Crystal record: Lu2C3N6 (C2/m)

Lu2C3N6 was built from Y2C3N6 (C2/m) by replacing Y by Lu.

The geometry is from r2SCAN (our DFT code, 500 eV cutoff) under symmetry constraints. Single-point runs followed with the hybrid HSE06 (our DFT code).

Computing times, on virtual CPUs of a shared AMD EPYC server
Method | k-points | One run
r2SCAN (our DFT code) | 7×5×7 | 70 s on 1 CPU
TASK (GPAW) | 7×5×7 | not given
HSE06 (our DFT code) | 4×3×4 | 77 s on 1 CPU
One run is the wall time to compute the 11-atom cell from scratch, at fixed geometry with those k-points, plus any analysis of its bands, orbitals and charges, which differs between methods.

The formation energy's elemental references include diamond-cubic C. For the thermal conductivity, force constants were fitted to randomly displaced supercells, with k-meshes of their own, for the phonons' Boltzmann equation with three-phonon, four-phonon and isotope scattering. The crystal is perfect, ordered and at its 0 K volume, and conduction and scattering by electrons are left out. With r2SCAN or PBEsol, half of about 90 measured crystals came within a fifth and nine in ten within a factor of 2, not counting the softest and most anharmonic, for which no value is given. A learned potential lacks long-range dipole forces, and is typically 10 to 25% from DFT.

The crystal is monoclinic (C2/m). Its primitive cell in JSON:
{"lattice_angstrom": [[0.0, 3.6723, 0.0], [-0.5088, 0.0, 5.1363], [7.0211, -1.8362, -0.019]], "species": ["C", "C", "C", "N", "N", "N", "N", "N", "N", "Lu", "Lu"], "fractional": [[0.0, 0.0, 0.0], [0.3285, 0.906, 0.6569], [0.6715, 0.094, 0.3431], [0.0122, 0.2379, 0.0244], [0.9878, 0.7621, 0.9756], [0.3097, 0.6659, 0.6194], [0.6903, 0.3341, 0.3806], [0.3437, 0.1401, 0.6874], [0.6563, 0.8599, 0.3126], [0.1337, 0.569, 0.2674], [0.8663, 0.431, 0.7326]]}

At 0 K, r2SCAN finds no imaginary vibration at the zone centre.

Property | r2SCAN | HSE06
Band gap (eV) | 2.75 | 3.58
Formation energy (eV/atom) | −0.934 | n/a
Volume per atom (Å³) | 12.04 | n/a
Mean lattice thermal conductivity at 300 K (W/(m K)) | 9.47 | n/a

In r2SCAN the gap is indirect; the valence edge is mainly N p; the conduction edge is mainly Lu d and C p. The machine-learned potential PET-MAD-S 1.6 disagrees on the mean lattice thermal conductivity at 300 K, giving 6.46 W/(m K).